Monoclinic Rb2Co3CrF12 from first principles

The starting structure is that of Cs2Cu3SnF12 (R-3m), with Sn replaced by Cr, Cs replaced by Rb, and Cu replaced by Co.

VASP relaxed the atoms and the lattice in PBE+U, with PBE PAW potentials (F, Cr_pv, Co, Rb_sv), a 520 eV cutoff, Gaussian smearing of 0.05 eV, U = 3.7 eV on Cr d, U = 3.32 eV on Co d and 4×4×4 k-points along the computed cell's own vectors. r2SCAN was run once at that geometry, with no U, from the same starting spins. Its potential for Cr has the 3p shell in the core. The spins are collinear and spin–orbit coupling is left out, so no moment has an orbital part. An atom's moment is the part within a sphere round it, so the atoms' moments needn't add up to the cell's. In a test, such moments on V to Ni lay typically 0.2 to 0.4 μB from measured ordered moments. In a test, a search of spin orders like the one below ended with antiparallel spins for three in four known antiferromagnets, and with parallel ones for seven in eight ferromagnets.

Computing times, on virtual CPUs of a shared Intel Xeon server
Method | k-points | Work | Runs | Total CPU time
PBE+U (VASP) | 4×4×4 | 1 cell of 18 atoms, relaxed | 45 | 67 h
r2SCAN (VASP) | 4×4×4 | 1 cell of 18 atoms, fixed geometry | 1 | 2.9 h
A total includes any relaxation, mostly from another method's geometry, and further runs for band edges, spin states, other properties or references, whose cells and meshes can differ.

The PBE+U formation energy is against the pure elements, each relaxed by the same method but with no U on Cr or Co. It includes the fitted corrections of Wang et al. (2021) that the Materials Project uses: −0.462 eV for each F, −1.999 eV for each Cr and −1.638 eV for each Co. In a test on known compounds, such values lay typically 0.05 eV per atom from measured enthalpies, and over 0.18 in one case of ten. It doesn't show whether the crystal is stable against other compounds.

The crystal is monoclinic, C2/m (No. 12), with a = 12.671 Å, b = 7.359 Å, c = 7.432 Å, β = 125.2°. These and the sites are of the conventional cell, and the computed one has 18 atoms.

Element | Site | Position | Spin moment in PBE+U (μB) | Spin moment in r2SCAN (μB)
F | 8j | 0.1219, 0.3117, 0.0755 | 0.09 | 0.05
F | 4i | 0.8279, 0, 0.0760 | −0.05 | −0.10
F | 8j | 0.3746, 0.1905, 0.3316 | −0.02 | −0.02
F | 4i | 0.5633, 0, 0.3136 | 0.06 | 0.06
Cr | 2d | 0, 1/2, 1/2 | 2.91 | 2.87
Co | 2b | 0, 1/2, 0 | 3.23 | 3.06
Co | 4e | 1/4, 1/4, 0 | −2.76 | −2.87
Rb | 4i | 0.1193, 0, 0.3673 | 0.00 | 0.00

Net spin moment of the 18-atom cell: PBE+U gives 1.00 μB, r2SCAN gives 0.25 μB
Formation energy: PBE+U gives −2.688 eV/atom
Volume: PBE+U gives 15.72 Å³ per atom

In PBE+U the state given has antiparallel spins that don't cancel, and a gap at the computed k-points. Its spins started with sizes of 4 μB on Cr and 4 μB on Co. The crystal was first relaxed from a start with parallel spins, and two other patterns of signs were then tried at that geometry. The lower lay 18 meV per atom of Co or Cr below the first state, so it was relaxed in its turn and is the one given. The first had parallel spins, with a net moment of 13.00 μB for this cell. An order that wasn't tried may lie lower. The same was done from low starting moments on Co, which ended 117 meV per atom higher, with up to 0.9 μB on Co. The relaxation kept the symmetry of the atoms and their starting spins. Any distortions of under 0.02 Å were then averaged out. The crystal started in the space group R-3m and ended in C2/m. That change may belong to this one state at 0 K, and need not be seen in a sample. r2SCAN reached another spin state than PBE+U did.